Relaxed structures: In4N3As

Hydrostatic pressure was applied to In4N3As. The atoms and the lattice relaxed at each pressure.

In4N3As (Pmm2), relaxed in PBEsol (VASP):
{"group": "Pmm2", "cell": {"a": 3.655, "b": 7.523, "c": 5.244}, "sites": [["As", "1d", 0.5, 0.5, 0.7442], ["In", "1a", 0, 0, 0.9776], ["In", "1b", 0, 0.5, 0.0894], ["In", "2h", 0.5, 0.2155, 0.4752], ["N", "1c", 0.5, 0, 0.7469], ["N", "2g", 0, 0.2274, 0.2457]]}

In4N3As (Pmm2), relaxed in TPSS (VASP):
{"group": "Pmm2", "cell": {"a": 3.696, "b": 7.605, "c": 5.287}, "sites": [["As", "1d", 0.5, 0.5, 0.7441], ["In", "1a", 0, 0, 0.9775], ["In", "1b", 0, 0.5, 0.0899], ["In", "2h", 0.5, 0.2156, 0.475], ["N", "1c", 0.5, 0, 0.7471], ["N", "2g", 0, 0.2273, 0.2457]]}

In4N3As (Pmm2), relaxed in LDA (SIESTA):
{"group": "Pmm2", "cell": {"a": 3.654, "b": 7.49, "c": 5.228}, "sites": [["As", "1d", 0.5, 0.5, 0.7448], ["In", "1a", 0, 0, 0.9777], ["In", "1b", 0, 0.5, 0.086], ["In", "2h", 0.5, 0.216, 0.4755], ["N", "1c", 0.5, 0, 0.7478], ["N", "2g", 0, 0.2276, 0.2464]]}

In4N3As (Pmm2), at 5 GPa, relaxed in PBEsol (VASP):
{"group": "Pmm2", "cell": {"a": 3.601, "b": 7.432, "c": 5.159}, "sites": [["As", "1d", 0.5, 0.5, 0.7436], ["In", "1a", 0, 0, 0.9768], ["In", "1b", 0, 0.5, 0.0925], ["In", "2h", 0.5, 0.2156, 0.4752], ["N", "1c", 0.5, 0, 0.7476], ["N", "2g", 0, 0.2269, 0.2445]]}

In4N3As (Pmm2), at 5 GPa, relaxed in TPSS (VASP):
{"group": "Pmm2", "cell": {"a": 3.643, "b": 7.51, "c": 5.191}, "sites": [["As", "1d", 0.5, 0.5, 0.7436], ["In", "1a", 0, 0, 0.9766], ["In", "1b", 0, 0.5, 0.093], ["In", "2h", 0.5, 0.2158, 0.4749], ["N", "1c", 0.5, 0, 0.7479], ["N", "2g", 0, 0.2268, 0.2445]]}

In4N3As (Pmm2), at 5 GPa, relaxed in LDA (SIESTA):
{"group": "Pmm2", "cell": {"a": 3.602, "b": 7.396, "c": 5.148}, "sites": [["As", "1d", 0.5, 0.5, 0.7443], ["In", "1a", 0, 0, 0.9769], ["In", "1b", 0, 0.5, 0.0888], ["In", "2h", 0.5, 0.2159, 0.4752], ["N", "1c", 0.5, 0, 0.7486], ["N", "2g", 0, 0.2271, 0.2454]]}

In4N3As (Pmm2), at 10 GPa, relaxed in PBEsol (VASP):
{"group": "Pmm2", "cell": {"a": 3.557, "b": 7.361, "c": 5.085}, "sites": [["As", "1d", 0.5, 0.5, 0.7433], ["In", "1a", 0, 0, 0.9762], ["In", "1b", 0, 0.5, 0.0954], ["In", "2h", 0.5, 0.2157, 0.4752], ["N", "1c", 0.5, 0, 0.7479], ["N", "2g", 0, 0.2265, 0.2434]]}

In4N3As (Pmm2), at 10 GPa, relaxed in TPSS (VASP):
{"group": "Pmm2", "cell": {"a": 3.6, "b": 7.439, "c": 5.106}, "sites": [["As", "1d", 0.5, 0.5, 0.7433], ["In", "1a", 0, 0, 0.9758], ["In", "1b", 0, 0.5, 0.0962], ["In", "2h", 0.5, 0.2159, 0.4749], ["N", "1c", 0.5, 0, 0.7482], ["N", "2g", 0, 0.2264, 0.2434]]}

In4N3As (Pmm2), at 10 GPa, relaxed in LDA (SIESTA):
{"group": "Pmm2", "cell": {"a": 3.561, "b": 7.321, "c": 5.075}, "sites": [["As", "1d", 0.5, 0.5, 0.7441], ["In", "1a", 0, 0, 0.9761], ["In", "1b", 0, 0.5, 0.0913], ["In", "2h", 0.5, 0.2159, 0.4751], ["N", "1c", 0.5, 0, 0.7492], ["N", "2g", 0, 0.2266, 0.2446]]}

In4N3As (Pmm2), at 20 GPa, relaxed in PBEsol (VASP):
{"group": "Pmm2", "cell": {"a": 3.496, "b": 7.273, "c": 4.933}, "sites": [["As", "1d", 0.5, 0.5, 0.7424], ["In", "1a", 0, 0, 0.9752], ["In", "1b", 0, 0.5, 0.1014], ["In", "2h", 0.5, 0.216, 0.4752], ["N", "1c", 0.5, 0, 0.7481], ["N", "2g", 0, 0.2261, 0.2412]]}

In4N3As (Pmm2), at 20 GPa, relaxed in LDA (SIESTA):
{"group": "Pmm2", "cell": {"a": 3.504, "b": 7.217, "c": 4.934}, "sites": [["As", "1d", 0.5, 0.5, 0.7437], ["In", "1a", 0, 0, 0.9744], ["In", "1b", 0, 0.5, 0.0961], ["In", "2h", 0.5, 0.216, 0.4746], ["N", "1c", 0.5, 0, 0.7501], ["N", "2g", 0, 0.226, 0.2432]]}
